Crystal record: La3AlO6 (R-3)

This crystal was derived from La3FeO6 (R3; itself made from BiFeO3 by substitution) by replacing Fe by Al.

Method
The geometry is from PBEsol (VASP, 520 eV cutoff) under symmetry constraints. Values from the machine-learned potential PET-OMat-S follow a separate relaxation.

Computing times, on virtual CPUs of a shared server
Method | k-points | One run
PBEsol (VASP) | 7×7×7 | 3.4 min on 2 CPUs
PET-OMat-S | n/a | under 1 s on 1 CPU
One run is the wall time to compute the 10-atom cell from scratch, at fixed geometry with those k-points, plus any analysis of its bands, orbitals and charges, which differs between methods.

Structure
The crystal is trigonal (R-3). Its primitive cell in extended XYZ format, in Å:
10
Lattice="2.9726 1.7162 4.5437 -2.9726 1.7162 4.5437 0 -3.4324 4.5437" pbc="T T T"
O -2.355 0.261 6.342
O 1.403 1.909 6.342
O 0.951 -2.17 6.342
O 1.569 -0.193 4.074
O -0.951 -1.263 4.074
O -0.618 1.455 4.074
Al 0 0 2.936
La 0 0 9.752
La 0 0 6.105
La 0 0 13.398

La has 6 O at 2.36 to 2.57 Å; Al has 6 O at 1.95 Å.

Properties
Property | PBEsol | PET-OMat-S
Band gap (eV) | 3.77 | n/a
Formation energy (eV/atom) | −3.317 | n/a
Volume per atom (Å³) | 13.91 | 14.43
Bulk modulus (GPa) | n/a | 117
Harmonic-mean electron mass (m_e) | 1.035 | n/a
Harmonic-mean hole mass (m_e) | 1.28 | n/a

In PBEsol the gap is indirect; the valence edge is mainly O p.

Stability
At 0 K, PET-OMat-S finds no imaginary vibration in a supercell of 80 atoms.